Relaxed structures: Ba2InNbO6

Hydrostatic pressure was applied to Ba2InNbO6. The atoms and the lattice relaxed at each pressure.

Ba2InNbO6 (P4/mmm), at 3 GPa, relaxed in PBE (GPAW):
{"group": "P4/mmm", "cell": {"a": 4.144, "c": 8.438}, "sites": [["Ba", "2h", 0.5, 0.5, 0.2672], ["In", "1b", 0, 0, 0.5], ["Nb", "1a", 0, 0, 0], ["O", "2e", 0, 0.5, 0.5], ["O", "2f", 0, 0.5, 0], ["O", "2g", 0, 0, 0.2284]]}

Ba2InNbO6 (P4/mmm), at 6 GPa, relaxed in PBE (GPAW):
{"group": "P4/mmm", "cell": {"a": 4.12, "c": 8.368}, "sites": [["Ba", "2h", 0.5, 0.5, 0.2671], ["In", "1b", 0, 0, 0.5], ["Nb", "1a", 0, 0, 0], ["O", "2e", 0, 0.5, 0.5], ["O", "2f", 0, 0.5, 0], ["O", "2g", 0, 0, 0.2296]]}

Ba2InNbO6 (P4/mmm), at 12 GPa, relaxed in PBE (GPAW):
{"group": "P4/mmm", "cell": {"a": 4.076, "c": 8.249}, "sites": [["Ba", "2h", 0.5, 0.5, 0.2658], ["In", "1b", 0, 0, 0.5], ["Nb", "1a", 0, 0, 0], ["O", "2e", 0, 0.5, 0.5], ["O", "2f", 0, 0.5, 0], ["O", "2g", 0, 0, 0.2317]]}
